Relaxed structures: Co2Pd3Ni

In Co2Pd3Ni, one Ni atom in 6 was replaced by Cu, Zn or Ga. All runs used one cell of 36 atoms, in which the atoms and the lattice relaxed.

Co2Pd3Ni (Cm), spin-polarized, relaxed in r2SCAN:
{"group": "Cm", "cell": {"a": 13.504, "b": 2.67, "c": 4.623, "beta": 109.32}, "sites": [["Co", "2a", 0.3432, 0.5, 0.509], ["Co", "2a", 0.4937, 0, 0.5112], ["Ni", "2a", 0.4989, 0.5, 0.9912], ["Pd", "2a", 0.161, 0.5, 0.993], ["Pd", "2a", 0.163, 0, 0.4914], ["Pd", "2a", 0.3403, 0, 0.0043]]}

Co2Pd3Ni (Cm), spin-polarized, relaxed in PBEsol:
{"group": "Cm", "cell": {"a": 13.429, "b": 2.644, "c": 4.569, "beta": 109.55}, "sites": [["Co", "2a", 0.3423, 0.5, 0.5098], ["Co", "2a", 0.4933, 0, 0.509], ["Ni", "2a", 0.4984, 0.5, 0.9859], ["Pd", "2a", 0.1627, 0.5, 0.9959], ["Pd", "2a", 0.163, 0, 0.4928], ["Pd", "2a", 0.3403, 0, 0.0065]]}

Co2Pd3Ni (Cm), spin-polarized, relaxed in HSE06:
{"group": "Cm", "cell": {"a": 13.629, "b": 2.761, "c": 4.646, "beta": 108.45}, "sites": [["Co", "2a", 0.3365, 0.5, 0.506], ["Co", "2a", 0.4975, 0, 0.5145], ["Ni", "2a", 0.001, 0, 0.9923], ["Pd", "2a", 0.1616, 0.5, 0.9895], ["Pd", "2a", 0.162, 0, 0.4885], ["Pd", "2a", 0.3413, 0, 0.0091]]}

Cu substituting for Ni in Co2Pd3Ni (Cm), 1 in 6, spin-polarized, relaxed in r2SCAN (doubtful: the cells may differ in a second way, such as a distortion that only some of them made, so their differences needn't come from the stated change):
36
Lattice="5.2378 4.0367 4.3656 -5.2378 4.0367 -4.3656 -2.99 0 8.7293" pbc="T T T"
Co -3.857 4.037 -2.201
Pd -2.175 1.353 0.04
Ni 0.006 2.704 0.03
Pd -2.188 4.037 0.034
Ni 0.006 5.37 0.03
Pd -2.175 6.721 0.04
Ni -6.732 4.037 0.05
Co -0.635 1.439 2.142
Co 1.389 2.771 2.14
Co 1.389 5.303 2.14
Co -0.635 6.634 2.142
Pd -2.984 2.694 2.217
Co -5.395 4.037 2.152
Co -0.692 4.037 2.15
Pd -2.984 5.379 2.217
Pd 0.655 1.349 4.348
Pd 0.674 4.037 4.345
Pd 0.655 6.724 4.348
Pd -3.663 1.347 4.399
Ni -1.488 2.706 4.396
Cu -8.225 4.037 4.364
Pd -3.688 4.037 4.398
Ni -1.488 5.367 4.396
Pd -3.663 6.726 4.399
Co -2.116 1.438 6.486
Co -0.096 2.766 6.504
Co -2.178 4.037 6.505
Co -0.096 5.308 6.504
Co -2.116 6.635 6.486
Pd -4.468 2.688 6.587
Pd 2.319 4.037 6.595
Pd -4.468 5.385 6.587
Pd -0.833 1.353 8.708
Pd -0.825 4.037 8.7
Pd -0.833 6.72 8.708
Pd 0.799 4.037 10.944

Cu substituting for Ni in Co2Pd3Ni (Cm), 1 in 6, spin-polarized, relaxed in PBEsol:
36
Lattice="5.2053 3.9706 4.2869 -5.2053 3.9706 -4.2869 -3.0207 0 8.631" pbc="T T T"
Cu -5.205 3.971 -4.27
Co -3.826 3.971 -2.154
Pd -2.192 1.327 0.029
Pd -2.195 3.971 0.024
Pd -2.192 6.614 0.029
Ni 0 2.665 0.067
Ni -6.714 3.971 0.089
Ni 0 5.276 0.067
Co -0.659 1.329 2.141
Co 1.376 2.645 2.105
Co -5.345 3.971 2.145
Co -0.653 3.971 2.119
Co 1.376 5.297 2.105
Co -0.659 6.612 2.141
Pd -2.956 2.649 2.199
Pd -2.956 5.292 2.199
Pd -3.7 1.324 4.34
Pd 0.642 1.325 4.29
Pd -3.705 3.971 4.344
Pd 0.651 3.971 4.274
Pd -3.7 6.618 4.34
Pd 0.642 6.617 4.29
Ni -1.507 2.652 4.371
Ni -1.507 5.29 4.371
Co -2.152 1.345 6.411
Co -0.129 2.654 6.42
Co -2.167 3.971 6.439
Co -0.129 5.287 6.42
Co -2.152 6.596 6.411
Pd -4.466 2.645 6.514
Pd 2.251 3.971 6.482
Pd -4.466 5.296 6.514
Pd -0.866 1.328 8.593
Pd -0.863 3.971 8.594
Pd -0.866 6.613 8.593
Pd 0.738 3.971 10.79

Cu substituting for Ni in Co2Pd3Ni (Cm), 1 in 6, spin-polarized, relaxed in HSE06:
36
Lattice="5.3232 4.1303 4.394 -5.3232 4.1303 -4.394 -3.0772 0 8.8321" pbc="T T T"
Cu -5.319 4.13 -4.388
Co -3.809 4.13 -2.221
Pd -2.23 1.387 0.042
Ni -0.013 2.758 0.047
Pd -2.241 4.13 0.035
Ni -0.013 5.503 0.047
Pd -2.23 6.874 0.042
Co -0.759 1.385 2.198
Co 1.543 2.706 2.187
Co -5.394 4.13 2.198
Co -0.769 4.13 2.161
Co 1.543 5.555 2.187
Co -0.759 6.875 2.198
Pd -3.019 2.763 2.25
Pd -3.019 5.498 2.25
Pd 0.657 4.13 4.32
Pd 0.628 1.375 4.374
Pd 0.628 6.885 4.374
Pd -3.779 1.384 4.459
Ni -1.571 2.766 4.472
Pd -3.766 4.13 4.466
Ni -1.571 5.494 4.472
Pd -3.779 6.877 4.459
Co -2.249 1.403 6.573
Co -0.024 2.735 6.582
Co -2.279 4.13 6.616
Pd 2.293 4.13 6.63
Co -0.024 5.526 6.582
Co -2.249 6.857 6.573
Pd -4.545 2.76 6.667
Pd -4.545 5.5 6.667
Pd -0.867 1.386 8.76
Pd -0.881 4.13 8.781
Ni 3.737 4.13 8.848
Pd -0.867 6.875 8.76
Pd 0.767 4.13 11.063

Zn substituting for Ni in Co2Pd3Ni (Cm), 1 in 6, spin-polarized, relaxed in r2SCAN (doubtful: the cells may differ in a second way, such as a distortion that only some of them made, so their differences needn't come from the stated change):
36
Lattice="5.2318 4.0397 4.365 -5.2318 4.0397 -4.365 -3.0051 0 8.7507" pbc="T T T"
Co -3.856 4.04 -2.159
Pd -2.171 1.36 0.043
Ni 0.003 2.728 0.042
Ni -6.739 4.04 0.047
Pd -2.206 4.04 0.028
Ni 0.003 5.352 0.042
Pd -2.171 6.72 0.043
Co 1.377 2.744 2.139
Co -0.689 4.04 2.139
Co 1.377 5.335 2.139
Co -0.658 1.468 2.182
Pd -2.992 2.699 2.229
Co -5.389 4.04 2.17
Pd -2.992 5.381 2.229
Co -0.658 6.612 2.182
Pd 0.677 4.04 4.331
Pd -3.666 1.347 4.408
Pd 0.631 1.349 4.373
Ni -1.496 2.723 4.398
Pd -3.698 4.04 4.415
Ni -1.496 5.356 4.398
Pd -3.666 6.733 4.408
Pd 0.631 6.73 4.373
Co -2.112 1.45 6.473
Co -0.095 2.793 6.516
Co -2.191 4.04 6.531
Co -0.095 5.287 6.516
Co -2.112 6.629 6.473
Pd -4.474 2.689 6.601
Pd 2.312 4.04 6.592
Pd -4.474 5.39 6.601
Zn -3.003 0 8.744
Pd -0.849 1.358 8.719
Pd -0.832 4.04 8.731
Pd -0.849 6.721 8.719
Pd 0.801 4.04 10.957

Zn substituting for Ni in Co2Pd3Ni (Cm), 1 in 6, spin-polarized, relaxed in PBEsol:
36
Lattice="5.2049 3.9751 4.2923 -5.2049 3.9751 -4.2923 -3.0233 0 8.6453" pbc="T T T"
Co -3.83 3.975 -2.132
Pd -2.188 1.332 0.035
Pd -2.197 3.975 0.026
Pd -2.188 6.618 0.035
Ni 0 2.683 0.068
Ni -6.714 3.975 0.088
Ni 0 5.267 0.068
Co 1.376 2.647 2.111
Co -0.655 3.975 2.123
Co 1.376 5.303 2.111
Co -0.667 1.352 2.172
Pd -2.961 2.654 2.205
Co -5.352 3.975 2.153
Pd -2.961 5.296 2.205
Co -0.667 6.598 2.172
Pd -3.699 1.326 4.345
Pd 0.639 1.327 4.307
Pd 0.658 3.975 4.278
Pd -3.699 6.625 4.345
Pd 0.639 6.624 4.307
Ni -1.505 2.663 4.37
Pd -3.711 3.975 4.353
Ni -1.505 5.287 4.37
Co -2.142 1.366 6.39
Co -0.127 2.665 6.429
Co -0.127 5.285 6.429
Co -2.142 6.584 6.39
Pd -4.471 2.648 6.525
Co -2.172 3.975 6.451
Pd 2.254 3.975 6.492
Pd -4.471 5.302 6.525
Pd -0.875 1.331 8.607
Pd -0.862 3.975 8.605
Pd -0.875 6.619 8.607
Pd 0.74 3.975 10.799
Zn 2.178 3.975 12.93

Zn substituting for Ni in Co2Pd3Ni (Cm), 1 in 6, spin-polarized, relaxed in HSE06:
36
Lattice="5.3039 4.1535 4.4004 -5.3039 4.1535 -4.4004 -3.0728 0 8.8531" pbc="T T T"
Co -3.782 4.153 -2.217
Ni -0.014 2.798 0.04
Pd -2.238 4.153 0.042
Ni -0.014 5.509 0.04
Pd -2.21 1.4 0.058
Pd -2.21 6.907 0.058
Co -0.754 1.468 2.224
Co 1.528 2.708 2.192
Co -5.39 4.153 2.208
Co -0.772 4.153 2.159
Co 1.528 5.599 2.192
Co -0.754 6.839 2.224
Pd -3.025 2.782 2.267
Pd -3.025 5.524 2.267
Pd 0.654 4.153 4.308
Pd 0.623 1.373 4.398
Pd 0.623 6.934 4.398
Pd -3.77 1.392 4.469
Ni -1.571 2.794 4.486
Pd -3.77 4.153 4.486
Ni -1.571 5.513 4.486
Pd -3.77 6.915 4.469
Co -2.232 1.435 6.559
Co -0.012 2.768 6.584
Co -2.279 4.153 6.637
Pd 2.313 4.153 6.649
Co -0.012 5.539 6.584
Co -2.232 6.872 6.559
Pd -4.537 2.775 6.686
Pd -4.537 5.532 6.686
Pd -0.889 1.392 8.779
Pd -0.879 4.153 8.803
Pd -0.889 6.915 8.779
Ni 3.716 4.153 8.866
Pd 0.768 4.153 11.081
Zn 2.219 4.153 13.226

Ga substituting for Ni in Co2Pd3Ni (Cm), 1 in 6, spin-polarized, relaxed in r2SCAN (doubtful: the cells may differ in a second way, such as a distortion that only some of them made, so their differences needn't come from the stated change):
36
Lattice="5.2211 4.0429 4.3634 -5.2211 4.0429 -4.3634 -3.006 0 8.7563" pbc="T T T"
Co -3.878 4.043 -2.167
Pd -2.176 1.36 0.032
Ni -6.717 4.043 0.023
Pd -2.211 4.043 0.025
Pd -2.176 6.726 0.032
Ni -0.003 2.74 0.063
Ni -0.003 5.346 0.063
Co -0.696 4.043 2.135
Co -0.648 1.446 2.183
Pd -2.975 2.7 2.233
Co 1.382 2.741 2.153
Co -5.364 4.043 2.173
Co 1.382 5.345 2.153
Pd -2.975 5.385 2.233
Co -0.648 6.639 2.183
Pd 0.663 4.043 4.321
Pd -3.668 1.346 4.403
Pd 0.63 1.354 4.389
Ni -1.502 2.724 4.403
Pd -3.695 4.043 4.415
Ga 5.207 4.043 4.389
Ni -1.502 5.362 4.403
Pd -3.668 6.739 4.403
Pd 0.63 6.732 4.389
Co -2.101 1.45 6.458
Co -0.101 2.797 6.522
Co -0.101 5.289 6.522
Co -2.101 6.636 6.458
Pd -4.471 2.696 6.6
Co -2.2 4.043 6.554
Pd 2.295 4.043 6.58
Pd -4.471 5.39 6.6
Pd -0.867 1.355 8.721
Pd -0.833 4.043 8.745
Pd -0.867 6.731 8.721
Pd 0.831 4.043 10.968

Ga substituting for Ni in Co2Pd3Ni (Cm), 1 in 6, spin-polarized, relaxed in PBEsol:
36
Lattice="5.2004 3.9783 4.291 -5.2004 3.9783 -4.291 -3.0277 0 8.6511" pbc="T T T"
Co -3.833 3.978 -2.127
Pd -2.182 1.333 0.039
Pd -2.201 3.978 0.027
Pd -2.182 6.623 0.039
Ni -0.001 2.694 0.065
Ni -6.711 3.978 0.09
Ni -0.001 5.263 0.065
Co 1.377 2.657 2.115
Co -0.658 3.978 2.122
Co 1.377 5.3 2.115
Co -0.67 1.367 2.181
Pd -2.964 2.657 2.208
Co -5.349 3.978 2.153
Pd -2.964 5.3 2.208
Co -0.67 6.589 2.181
Pd -3.703 1.328 4.347
Pd 0.637 1.329 4.309
Pd 0.656 3.978 4.28
Ga 5.192 3.978 4.297
Pd -3.703 6.629 4.347
Pd 0.637 6.628 4.309
Ni -1.508 2.668 4.371
Pd -3.716 3.978 4.355
Ni -1.508 5.288 4.371
Co -2.141 1.374 6.382
Co -0.129 2.67 6.432
Co -0.129 5.286 6.432
Co -2.141 6.583 6.382
Pd -4.477 2.653 6.527
Co -2.175 3.978 6.457
Pd 2.249 3.978 6.496
Pd -4.477 5.304 6.527
Pd -0.892 1.331 8.61
Pd -0.862 3.978 8.612
Pd -0.892 6.626 8.61
Pd 0.754 3.978 10.809

Ga substituting for Ni in Co2Pd3Ni (Cm), 1 in 6, spin-polarized, relaxed in HSE06:
36
Lattice="5.2738 4.1858 4.4105 -5.2738 4.1858 -4.4105 -3.0276 0 8.8401" pbc="T T T"
Co -3.793 4.186 -2.2
Pd -2.176 1.404 0.054
Ni -0.027 2.851 0.08
Pd -2.213 4.186 0.065
Ni -0.027 5.521 0.08
Pd -2.176 6.968 0.054
Co -0.714 1.436 2.211
Co 1.522 2.805 2.172
Co -5.313 4.186 2.171
Co -0.751 4.186 2.213
Co 1.522 5.567 2.172
Co -0.714 6.936 2.211
Pd -2.978 2.798 2.26
Pd -2.978 5.573 2.26
Pd -3.739 1.412 4.445
Pd 0.656 1.402 4.376
Pd 0.667 4.186 4.364
Pd -3.739 6.96 4.445
Pd 0.656 6.97 4.376
Ni -1.545 2.809 4.485
Pd -3.74 4.186 4.465
Ni -1.545 5.562 4.485
Co -2.2 1.46 6.517
Co -2.2 6.911 6.517
Co -0.005 2.785 6.575
Co -2.265 4.186 6.6
Co -0.005 5.586 6.575
Pd -4.504 2.806 6.684
Pd 2.306 4.186 6.666
Pd -4.504 5.566 6.684
Pd -0.908 1.386 8.784
Pd -0.854 4.186 8.758
Pd -0.908 6.985 8.784
Ni 3.722 4.186 8.87
Pd 0.828 4.186 11.067
Ga 2.206 4.186 13.198
